Relaxed structures: ZrPbS

Hydrostatic pressure was applied to ZrPbS. The atoms and the lattice relaxed at each pressure.

ZrPbS (P4/nmm), relaxed in PBEsol (Quantum ESPRESSO):
{"group": "P4/nmm", "origin": 2, "cell": {"a": 3.971, "c": 8.134}, "sites": [["Pb", "2a", 0.25, 0.75, 0], ["S", "2c", 0.25, 0.25, 0.379], ["Zr", "2c", 0.25, 0.25, 0.6977]]}

ZrPbS (P4/nmm), at 0.5 GPa, relaxed in PBEsol (Quantum ESPRESSO):
{"group": "P4/nmm", "origin": 2, "cell": {"a": 3.963, "c": 8.12}, "sites": [["Pb", "2a", 0.25, 0.75, 0], ["S", "2c", 0.25, 0.25, 0.3788], ["Zr", "2c", 0.25, 0.25, 0.6978]]}

ZrPbS (P4/nmm), at 1 GPa, relaxed in PBEsol (Quantum ESPRESSO):
{"group": "P4/nmm", "origin": 2, "cell": {"a": 3.956, "c": 8.107}, "sites": [["Pb", "2a", 0.25, 0.75, 0], ["S", "2c", 0.25, 0.25, 0.3786], ["Zr", "2c", 0.25, 0.25, 0.6978]]}

ZrPbS (P4/nmm), at 1.5 GPa, relaxed in PBEsol (Quantum ESPRESSO):
{"group": "P4/nmm", "origin": 2, "cell": {"a": 3.95, "c": 8.094}, "sites": [["Pb", "2a", 0.25, 0.75, 0], ["S", "2c", 0.25, 0.25, 0.3784], ["Zr", "2c", 0.25, 0.25, 0.6978]]}
